Relaxed structures: BaZrN2

In BaZrN2, every Ba atom was replaced by Ca, Sr or Pb. Each began in the structure of BaZrN2, and the atoms and the lattice relaxed within its symmetry.

BaZrN2 (I-42d), relaxed in PBEsol (VASP):
{"group": "I-42d", "cell": {"a": 5.958, "c": 8.503}, "sites": [["Ba", "4a", 0, 0, 0], ["N", "8d", 0.1622, 0.75, 0.625], ["Zr", "4b", 0, 0, 0.5]]}

BaZrN2 (I-42d), relaxed in OFR2 (VASP):
{"group": "I-42d", "cell": {"a": 5.972, "c": 8.521}, "sites": [["Ba", "4a", 0, 0, 0], ["N", "8d", 0.1624, 0.75, 0.625], ["Zr", "4b", 0, 0, 0.5]]}

CaZrN2 (I-42d), relaxed in r2SCAN (VASP):
{"group": "I-42d", "cell": {"a": 5.525, "c": 8.74}, "sites": [["Ca", "4a", 0, 0, 0], ["N", "8d", 0.2005, 0.75, 0.625], ["Zr", "4b", 0, 0, 0.5]]}

CaZrN2 (I-42d), relaxed in PBEsol (VASP):
{"group": "I-42d", "cell": {"a": 5.545, "c": 8.391}, "sites": [["Ca", "4a", 0, 0, 0], ["N", "8d", 0.203, 0.75, 0.625], ["Zr", "4b", 0, 0, 0.5]]}

CaZrN2 (I-42d), relaxed in OFR2 (VASP):
{"group": "I-42d", "cell": {"a": 5.517, "c": 8.578}, "sites": [["Ca", "4a", 0, 0, 0], ["N", "8d", 0.2031, 0.75, 0.625], ["Zr", "4b", 0, 0, 0.5]]}

CaZrN2 (I-42d), relaxed in HSE06 (VASP):
{"group": "I-42d", "cell": {"a": 5.44, "c": 9.043}, "sites": [["Ca", "4a", 0, 0, 0], ["N", "8d", 0.1987, 0.75, 0.625], ["Zr", "4b", 0, 0, 0.5]]}

SrZrN2 (I-42d), relaxed in r2SCAN (VASP):
{"group": "I-42d", "cell": {"a": 5.828, "c": 8.424}, "sites": [["N", "8d", 0.1799, 0.75, 0.625], ["Sr", "4a", 0, 0, 0], ["Zr", "4b", 0, 0, 0.5]]}

SrZrN2 (I-42d), relaxed in PBEsol (VASP):
{"group": "I-42d", "cell": {"a": 5.793, "c": 8.32}, "sites": [["N", "8d", 0.1821, 0.75, 0.625], ["Sr", "4a", 0, 0, 0], ["Zr", "4b", 0, 0, 0.5]]}

SrZrN2 (I-42d), relaxed in OFR2 (VASP):
{"group": "I-42d", "cell": {"a": 5.809, "c": 8.322}, "sites": [["N", "8d", 0.1824, 0.75, 0.625], ["Sr", "4a", 0, 0, 0], ["Zr", "4b", 0, 0, 0.5]]}

PbZrN2 (I-42d), unstable to distortion according to a learned potential, relaxed in PBEsol (VASP):
{"group": "I-42d", "cell": {"a": 5.506, "c": 9.635}, "sites": [["N", "8d", 0.1754, 0.75, 0.625], ["Pb", "4a", 0, 0, 0], ["Zr", "4b", 0, 0, 0.5]]}

PbZrN2 (I-42d), unstable to distortion according to a learned potential, relaxed in OFR2 (VASP):
{"group": "I-42d", "cell": {"a": 5.512, "c": 9.657}, "sites": [["N", "8d", 0.176, 0.75, 0.625], ["Pb", "4a", 0, 0, 0], ["Zr", "4b", 0, 0, 0.5]]}

PbZrN2 (I-42d), unstable to distortion according to a learned potential, relaxed in HSE06 (VASP):
{"group": "I-42d", "cell": {"a": 5.547, "c": 9.614}, "sites": [["N", "8d", 0.1733, 0.75, 0.625], ["Pb", "4a", 0, 0, 0], ["Zr", "4b", 0, 0, 0.5]]}

PbZrN2 (I-42d), held on the lattice of BaZrN2, relaxed in r2SCAN (VASP):
{"group": "I-42d", "cell": {"a": 6.006, "c": 8.622}, "sites": [["N", "8d", 0.168, 0.75, 0.625], ["Pb", "4a", 0, 0, 0], ["Zr", "4b", 0, 0, 0.5]]}

PbZrN2 (I-42d), held on the lattice of BaZrN2, relaxed in PBEsol (VASP):
{"group": "I-42d", "cell": {"a": 5.958, "c": 8.503}, "sites": [["N", "8d", 0.1709, 0.75, 0.625], ["Pb", "4a", 0, 0, 0], ["Zr", "4b", 0, 0, 0.5]]}

PbZrN2 (I-42d), held on the lattice of BaZrN2, relaxed in OFR2 (VASP):
{"group": "I-42d", "cell": {"a": 5.972, "c": 8.521}, "sites": [["N", "8d", 0.1713, 0.75, 0.625], ["Pb", "4a", 0, 0, 0], ["Zr", "4b", 0, 0, 0.5]]}

PbZrN2 (I-42d), held on the lattice of BaZrN2, relaxed in HSE06 (VASP):
{"group": "I-42d", "cell": {"a": 5.971, "c": 8.663}, "sites": [["N", "8d", 0.1675, 0.75, 0.625], ["Pb", "4a", 0, 0, 0], ["Zr", "4b", 0, 0, 0.5]]}
